Relaxed structures: Rh4PtGa5

Films of Rh4PtGa5 with (110) faces were cut to different thicknesses. Each has the bulk's composition, and bare surfaces. The in-plane lattice was held at the bulk's, and all atoms relaxed.

The (110) surface of Rh4PtGa5 (P4/mmm), 4.1 Å film, relaxed in r2SCAN:
20
Lattice="16.1162 0 0 0 4.1409 0 0 0 15.0661" pbc="T T F"
Ga 1.606 0 6.395
Ga 14.511 0 6.395
Ga 4.782 0 6.5
Ga 8.058 0 6.507
Ga 11.334 0 6.5
Pt 0 2.07 6.46
Rh 3.141 2.07 6.519
Rh 6.413 2.07 6.534
Rh 9.703 2.07 6.534
Rh 12.975 2.07 6.519
Rh 3.141 0 8.547
Rh 6.413 0 8.533
Rh 9.703 0 8.533
Rh 12.975 0 8.547
Pt 0 0 8.606
Ga 4.782 2.07 8.566
Ga 8.058 2.07 8.559
Ga 11.334 2.07 8.566
Ga 1.606 2.07 8.671
Ga 14.511 2.07 8.671

The (110) surface of Rh4PtGa5 (P4/mmm), 4.1 Å film, relaxed in PBEsol:
20
Lattice="16.0396 0 0 0 4.1322 0 0 0 15.0661" pbc="T T F"
Ga 1.603 0 6.384
Ga 14.437 0 6.384
Ga 4.765 0 6.486
Ga 8.02 0 6.49
Ga 11.275 0 6.486
Pt 0 2.066 6.481
Rh 3.131 2.066 6.532
Rh 6.385 2.066 6.545
Rh 9.654 2.066 6.545
Rh 12.908 2.066 6.532
Rh 3.131 0 8.535
Rh 6.385 0 8.521
Rh 9.654 0 8.521
Rh 12.908 0 8.535
Pt 0 0 8.585
Ga 4.765 2.066 8.58
Ga 8.02 2.066 8.576
Ga 11.275 2.066 8.58
Ga 1.603 2.066 8.682
Ga 14.437 2.066 8.682

The (110) surface of Rh4PtGa5 (P4/mmm), 6.2 Å film, relaxed in r2SCAN:
30
Lattice="16.1162 0 0 0 4.1409 0 0 0 17.1322" pbc="T T F"
Ga 1.602 0 6.267
Ga 14.514 0 6.267
Ga 4.788 0 6.466
Ga 8.058 0 6.488
Ga 11.329 0 6.466
Pt 0 2.07 6.555
Rh 3.142 2.07 6.568
Rh 6.412 2.07 6.609
Rh 9.704 2.07 6.609
Rh 12.974 2.07 6.568
Pt 0 0 8.566
Rh 3.225 0 8.566
Rh 6.436 0 8.566
Rh 9.68 0 8.566
Rh 12.891 0 8.566
Ga 1.647 2.07 8.566
Ga 4.789 2.07 8.566
Ga 8.058 2.07 8.566
Ga 11.327 2.07 8.566
Ga 14.469 2.07 8.566
Rh 6.412 2.07 10.523
Rh 9.704 2.07 10.523
Ga 8.058 0 10.644
Pt 0 2.07 10.577
Rh 3.142 2.07 10.564
Rh 12.974 2.07 10.564
Ga 4.788 0 10.666
Ga 11.329 0 10.666
Ga 1.602 0 10.865
Ga 14.514 0 10.865

The (110) surface of Rh4PtGa5 (P4/mmm), 6.2 Å film, relaxed in PBEsol:
30
Lattice="16.0396 0 0 0 4.1322 0 0 0 17.1322" pbc="T T F"
Ga 1.613 0 6.288
Ga 14.427 0 6.288
Ga 4.782 0 6.454
Ga 8.02 0 6.471
Ga 11.258 0 6.454
Pt 0 2.066 6.571
Rh 3.151 2.066 6.58
Rh 6.393 2.066 6.613
Rh 9.647 2.066 6.613
Rh 12.888 2.066 6.58
Pt 0 0 8.566
Rh 3.219 0 8.566
Rh 6.414 0 8.566
Rh 9.625 0 8.566
Rh 12.821 0 8.566
Ga 1.648 2.066 8.566
Ga 4.781 2.066 8.566
Ga 8.02 2.066 8.566
Ga 11.258 2.066 8.566
Ga 14.392 2.066 8.566
Rh 6.393 2.066 10.52
Rh 9.647 2.066 10.52
Pt 0 2.066 10.561
Rh 3.151 2.066 10.553
Rh 12.888 2.066 10.553
Ga 4.782 0 10.678
Ga 8.02 0 10.662
Ga 11.258 0 10.678
Ga 1.613 0 10.844
Ga 14.427 0 10.844
